Relaxed structures: ZnTe

A uniaxial stress strained ZnTe along [110]. Positive strain is tensile. The atoms and the rest of the lattice relaxed, so that the only stress is the imposed one.

ZnTe (F-43m), +1.5% uniaxial strain along [110], relaxed in PBE (VASP):
{"group": "Imm2", "cell": {"a": 4.369, "b": 4.435, "c": 6.132}, "sites": [["Te", "2b", 0, 0.5, 0.2512], ["Zn", "2a", 0, 0, 0.4988]]}

ZnTe (F-43m), +3% uniaxial strain along [110], relaxed in PBE (VASP):
{"group": "Imm2", "cell": {"a": 4.369, "b": 4.501, "c": 6.082}, "sites": [["Te", "2b", 0, 0.5, 0.2522], ["Zn", "2a", 0, 0, 0.4978]]}

ZnTe (F-43m), +3% uniaxial strain along [110], other dimensions held, relaxed in PBE (VASP):
{"group": "Imm2", "cell": {"a": 4.37, "b": 4.501, "c": 6.18}, "sites": [["Te", "2b", 0, 0.5, 0.2521], ["Zn", "2a", 0, 0, 0.4979]]}
